Relaxed structures: InGaP2

In InGaP2, a fraction x of the Ga atoms was replaced by Al. Every composition used one cell of 16 atoms with 4 of these sites, and the atoms and the lattice relaxed.

InGaP2 (P3m1), relaxed in rSCAN (VASP):
{"group": "P3m1", "cell": {"a": 8.012, "c": 6.581}, "sites": [["Ga", "1b", "1/3", "2/3", 0.4996], ["Ga", "3d", 0.1679, 0.3358, 0.0007], ["In", "1c", "2/3", "1/3", 0.9997], ["In", "3d", 0.3265, 0.1632, 0.5008], ["P", "1b", "1/3", "2/3", 0.8677], ["P", "1c", "2/3", "1/3", 0.3822], ["P", "3d", 0.1755, 0.351, 0.3618], ["P", "3d", 0.3165, 0.1583, 0.887]]}

In2AlGaP4 (Cm), relaxed in PBEsol (VASP):
{"group": "Cm", "cell": {"a": 13.836, "b": 8.005, "c": 6.555, "beta": 90.06}, "sites": [["Al", "4b", 0.4156, 0.2465, 0.9991], ["Ga", "2a", 0.1694, 0, 0.9999], ["Ga", "2a", 0.3328, 0, 0.5003], ["In", "2a", 0.1669, 0.5, 0.9985], ["In", "2a", 0.337, 0.5, 0.5014], ["In", "4b", 0.0815, 0.2449, 0.5012], ["P", "2a", 0.1666, 0.5, 0.3824], ["P", "2a", 0.1751, 0, 0.362], ["P", "2a", 0.3334, 0, 0.8673], ["P", "2a", 0.3424, 0.5, 0.8881], ["P", "4b", 0.0795, 0.2368, 0.8878], ["P", "4b", 0.4117, 0.2361, 0.3619]]}

In2AlGaP4 (Cm), relaxed in rSCAN (VASP):
{"group": "Cm", "cell": {"a": 13.872, "b": 8.021, "c": 6.574, "beta": 90.06}, "sites": [["Al", "4b", 0.0846, 0.2537, 0.0005], ["Ga", "2a", 0.167, 0.5, 0.4992], ["Ga", "2a", 0.3326, 0.5, 0.0001], ["In", "2a", 0.1625, 0, 0.4991], ["In", "2a", 0.3321, 0, 0.001], ["In", "4b", 0.4183, 0.2548, 0.4989], ["P", "2a", 0.1568, 0, 0.112], ["P", "2a", 0.1672, 0.5, 0.1319], ["P", "2a", 0.3249, 0.5, 0.638], ["P", "2a", 0.3329, 0, 0.6176], ["P", "4b", 0.088, 0.2641, 0.6389], ["P", "4b", 0.4212, 0.262, 0.1122]]}

InAlP2 (P3m1), relaxed in PBEsol (VASP):
{"group": "P3m1", "cell": {"a": 8.004, "c": 6.563}, "sites": [["Al", "1b", "1/3", "2/3", 0.5002], ["Al", "3d", 0.169, 0.338, 0.9993], ["In", "1c", "2/3", "1/3", 0.9984], ["In", "3d", 0.3263, 0.1631, 0.5015], ["P", "1b", "1/3", "2/3", 0.8679], ["P", "1c", "2/3", "1/3", 0.3822], ["P", "3d", 0.1756, 0.3512, 0.3617], ["P", "3d", 0.3158, 0.1579, 0.8879]]}

InAlP2 (P3m1), relaxed in rSCAN (VASP):
{"group": "P3m1", "cell": {"a": 8.017, "c": 6.575}, "sites": [["Al", "1b", "1/3", "2/3", 0.4994], ["Al", "3d", 0.1689, 0.3377, 0.9996], ["In", "1c", "2/3", "1/3", 0.9988], ["In", "3d", 0.3263, 0.1631, 0.5014], ["P", "1b", "1/3", "2/3", 0.8674], ["P", "1c", "2/3", "1/3", 0.3825], ["P", "3d", 0.1759, 0.3517, 0.3612], ["P", "3d", 0.3153, 0.1577, 0.8884]]}
